Relaxed structures: GaBAsSb

A uniaxial stress strained GaBAsSb along [100]. Positive strain is tensile. Indices refer to the conventional cell of the ordered crystal (Pmm2). On the tetragonal axes of the simpler crystal in which As and Sb aren't told apart, [100] is of the type <100>. The atoms and the rest of the lattice relaxed, so that the only stress is the imposed one.

GaBAsSb (Pmm2), -1.5% uniaxial strain along [100], relaxed in PBE (VASP):
{"group": "Pmm2", "cell": {"a": 3.777, "b": 3.889, "c": 5.693}, "sites": [["As", "1c", 0.5, 0, 0.7834], ["B", "1a", 0, 0, 0.9853], ["Ga", "1d", 0.5, 0.5, 0.5216], ["Sb", "1b", 0, 0.5, 0.2098]]}

GaBAsSb (Pmm2), +1.5% uniaxial strain along [100], relaxed in PBE (VASP):
{"group": "Pmm2", "cell": {"a": 3.883, "b": 3.892, "c": 5.634}, "sites": [["As", "1b", 0, 0.5, 0.2163], ["B", "1a", 0, 0, 0.0147], ["Ga", "1d", 0.5, 0.5, 0.4814], ["Sb", "1c", 0.5, 0, 0.7876]]}

GaBAsSb (Pmm2), +3% uniaxial strain along [100], relaxed in PBE (VASP):
{"group": "Pmm2", "cell": {"a": 3.881, "b": 3.95, "c": 5.607}, "sites": [["As", "1b", 0, 0.5, 0.216], ["B", "1a", 0, 0, 0.0146], ["Ga", "1d", 0.5, 0.5, 0.4828], ["Sb", "1c", 0.5, 0, 0.7867]]}

GaBAsSb (Pmm2), +3% uniaxial strain along [100], other dimensions held, relaxed in PBE (VASP):
{"group": "Pmm2", "cell": {"a": 3.886, "b": 3.95, "c": 5.661}, "sites": [["As", "1b", 0, 0.5, 0.2161], ["B", "1a", 0, 0, 0.0144], ["Ga", "1d", 0.5, 0.5, 0.4828], ["Sb", "1c", 0.5, 0, 0.7868]]}
